Monoclinic ScBiSb2Te6 from first principles

The starting structure is that of Bi2Te3 (R-3m), with 1/2 of the Bi replaced by Sb and 1/4 of the Bi replaced by Sc in one ordered arrangement.

The geometry is from rVV10 (our DFT code, 420 eV cutoff) under symmetry constraints. Single-point runs followed with the hybrid HSE06 (VASP). Values from the machine-learned potential PET-OMAD-S+D3(BJ) follow a separate relaxation.

Computing times, on virtual CPUs of a shared Intel Xeon (Granite Rapids) server
Method | k-points | One run
rVV10 (our DFT code) | 5×3×5 | 63 s on 4 CPUs
r2SCAN+rVV10 (VASP) | 5×3×5 | not given
HSE06 (VASP) | 3×2×3 | not given
PET-OMAD-S+D3(BJ) | n/a | under 1 s on 1 CPU
One run is the wall time to compute the 10-atom cell from scratch, at fixed geometry with those k-points, plus any analysis of its bands, orbitals and charges, which differs between methods.

Spin-orbit coupling is left out of the properties listed below, though the crystal holds Bi, Sb and Te. The geometry comes from the rVV10 functional, which tends to make lattice constants too large, by up to about 3%.

Property | Method and value
Band gap (eV) | rVV10 gives 0.57, HSE06 gives 0.91
Formation energy (eV/atom) | rVV10 gives −0.400, PET-OMAD-S+D3(BJ) gives −0.397
Volume per atom (Å³) | rVV10 gives 33.97, PET-OMAD-S+D3(BJ) gives 29.52
Bulk modulus (GPa) | PET-OMAD-S+D3(BJ) gives 44

In rVV10 the gap is direct; the valence edge is mainly Te p.

At 0 K, PET-OMAD-S+D3(BJ) finds no imaginary vibration in a supercell of 80 atoms.

{"space_group": "Cm (No. 8)", "abc_angstrom": [20.706, 4.345, 7.602], "angles": [90, 96.67, 90], "sites": [["Sc", "2a", 0.0917, 0, 0.7009], ["Sb", "2a", 0.8983, 0, 0.2993], ["Sb", "2a", 0.4046, 0, 0.7996], ["Te", "2a", 0.1804, 0, 0.4176], ["Te", "2a", 0.0029, 0, 0.9861], ["Te", "2a", 0.3188, 0, 0.1057], ["Te", "2a", 0.6738, 0, 0.8686], ["Te", "2a", 0.5061, 0, 0.5159], ["Te", "2a", 0.8195, 0, 0.6069], ["Bi", "2a", 0.6039, 0, 0.1994]]}